La4Au2Ag3 (P-3m1)

The starting structure is a calculated one from the Alexandria database (agm005634718).

r2SCAN: meta-GGA DFT (our DFT code), gave the structure
HSE06: hybrid DFT (our DFT code), at the r2SCAN geometry
PBEsol: plane-wave DFT (our DFT code), relaxed for itself
PET-OMAD-S: machine-learned potential, relaxed for itself

Computing times, on virtual CPUs of a shared AMD EPYC server
Method | k-points | One run
r2SCAN (our DFT code) | 8×8×4 | 72 s on 1 CPU
r2SCAN (VASP) | 8×8×4 | not given
PBEsol (our DFT code) | 8×8×4 | 45 s on 1 CPU
MS-PBEl (VASP) | 8×8×4 | not given
r2SCAN+SOC (our DFT code) | 8×8×4 | 1.7 min on 2 CPUs
HSE06 (our DFT code) | 8×8×4 | 45 s on 12 CPUs
PET-OMAD-S | n/a | under 1 s on 1 CPU
One run is the wall time to compute the 9-atom cell from scratch, at fixed geometry with those k-points, plus any analysis of its bands, orbitals and charges, which differs between methods.

HSE06 tends to make a metal's bands too wide and its moments too large, so a GGA is often nearer to measurement. The density of states is a broadened average over interpolated bands, and can be 20% or more from the value at the Fermi level itself.

The crystal is trigonal (P-3m1). Its primitive cell in POSCAR format:
La4Au2Ag3
1.0
2.578 -4.4652 0
2.578 4.4652 0
0 0 10.0974
Ag La Au
3 4 2
Direct
0 0 0
0.6667 0.3333 0.5092
0.3333 0.6667 0.4908
0 0 0.3454
0 0 0.6546
0.6667 0.3333 0.1255
0.3333 0.6667 0.8745
0.6667 0.3333 0.8125
0.3333 0.6667 0.1875

Property | r2SCAN | HSE06 | PBEsol | PET-OMAD-S
Formation energy (eV/atom) | −0.494 | n/a | −0.444 | −0.565
Volume per atom (Å³) | 25.83 | n/a | 24.57 | 24.81
Bulk modulus (GPa) | n/a | n/a | 64 | 65
Density of states at E_F (states/eV per atom) | 0.74 | 0.62 | 0.74 | n/a
Shear modulus (GPa) | n/a | n/a | 18 | 15
Debye temperature from elasticity (K) | n/a | n/a | 159 | 146
Highest phonon at Γ (cm⁻¹) | n/a | n/a | 125 | 127

It has no band gap in r2SCAN. It has none in HSE06 either.

At 0 K, PBEsol finds no imaginary vibration at the zone centre.